Relaxed structures: Al2AsSb

In Al2AsSb, one As atom in 6 (site 3 of 3) was replaced by Si, S or Se. All runs used one cell of 24 atoms, in which the atoms and the lattice relaxed.

Al2AsSb (P1), relaxed in PBE:
24
Lattice="-2.4353 4.2241 6.9123 2.4391 4.2313 -6.9064 -10.9826 2.1199 0.0157" pbc="T T T"
Al 2.211 4.232 -6.803
As -8.747 6.35 -4.292
As -1.304 6.345 -4.291
Sb -4.969 4.233 -4.23
Al -6.37 6.347 -3.478
Al -2.413 4.231 -3.352
Sb -6.17 2.117 -0.845
Sb -9.934 4.235 -0.839
As -2.535 4.229 -0.799
Sb -6.168 6.345 -0.842
Sb -9.932 8.462 -0.836
As -2.533 8.457 -0.796
Al -3.661 2.115 0.061
Al -7.436 4.231 0.055
Al -0.226 4.228 0.106
Al -3.659 6.343 0.064
Al -7.435 8.459 0.058
As -11.184 6.346 2.617
As -3.741 6.341 2.618
Sb -7.407 4.23 2.679
Al -1.364 2.113 3.377
Al -8.808 6.344 3.431
Al -1.362 6.34 3.38
Al -4.85 4.227 3.558

Si substituting for As (site 3 of 3) in Al2AsSb (P1), 1 in 6, relaxed in PBE:
24
Lattice="-2.4295 4.2202 6.9044 2.4303 4.1844 -6.8733 -11.0422 2.1111 -0.0104" pbc="T T T"
Al 2.164 4.195 -6.773
As -8.821 6.305 -4.293
As -1.338 6.298 -4.257
Sb -4.979 4.212 -4.198
Al -6.471 6.299 -3.5
Al -2.37 4.145 -3.348
Sb -9.978 4.215 -0.875
Sb -6.163 6.31 -0.851
Sb -6.179 2.108 -0.847
As -2.563 4.217 -0.803
Sb -10.001 8.416 -0.848
As -2.564 8.397 -0.79
Al -3.644 2.103 0.078
Al -7.512 4.211 0.057
Al -0.263 4.189 0.121
Al -7.517 8.395 0.062
Al -3.651 6.303 0.154
As -11.229 6.322 2.603
Si -3.764 6.32 2.622
Sb -7.394 4.206 2.7
Al -1.431 6.305 3.345
Al -1.385 2.111 3.351
Al -8.868 6.308 3.399
Al -4.791 4.265 3.538

S substituting for As (site 3 of 3) in Al2AsSb (P1), 1 in 6, spin-polarized, relaxed in PBE:
24
Lattice="-2.4512 4.2381 6.9155 2.4603 4.2536 -6.9128 -10.9346 2.1219 0.0607" pbc="T T T"
Al 2.241 4.248 -6.804
As -1.273 6.371 -4.286
Sb -4.913 4.233 -4.197
As -8.706 6.364 -4.249
Al -6.304 6.359 -3.429
Al -2.366 4.279 -3.324
Sb -6.136 2.122 -0.816
Sb -9.922 4.246 -0.828
As -2.514 4.242 -0.79
Sb -6.12 6.367 -0.78
Sb -9.881 8.489 -0.796
As -2.511 8.496 -0.798
Al -3.624 2.123 0.077
Al -7.414 4.239 0.064
Al -0.215 4.251 0.109
Al -3.592 6.371 0.062
Al -7.389 8.497 0.094
S -3.713 6.372 2.628
Sb -7.411 4.252 2.697
As -11.182 6.375 2.658
Al -1.401 6.375 3.348
Al -1.36 2.115 3.38
Al -8.802 6.375 3.469
Al -4.857 4.21 3.573

Se substituting for As (site 3 of 3) in Al2AsSb (P1), 1 in 6, spin-polarized, relaxed in PBE:
24
Lattice="-2.4518 4.2585 6.9223 2.457 4.2816 -6.9256 -10.9688 2.139 0.0454" pbc="T T T"
Al 2.239 4.277 -6.824
As -8.741 6.421 -4.28
As -1.28 6.408 -4.299
Sb -4.962 4.273 -4.219
Al -6.354 6.408 -3.464
Al -2.429 4.375 -3.319
Sb -6.155 2.138 -0.821
Sb -9.94 4.277 -0.822
As -2.524 4.265 -0.792
Sb -6.163 6.408 -0.813
Sb -9.915 8.546 -0.817
As -2.524 8.55 -0.799
Al -3.616 6.414 -0.03
Al -3.637 2.137 0.071
Al -7.427 4.266 0.063
Al -0.212 4.281 0.102
Al -7.414 8.551 0.073
As -11.19 6.401 2.643
Se -3.749 6.398 2.633
Sb -7.432 4.266 2.697
Al -1.356 2.129 3.384
Al -1.308 6.404 3.378
Al -8.811 6.403 3.463
Al -4.899 4.166 3.599
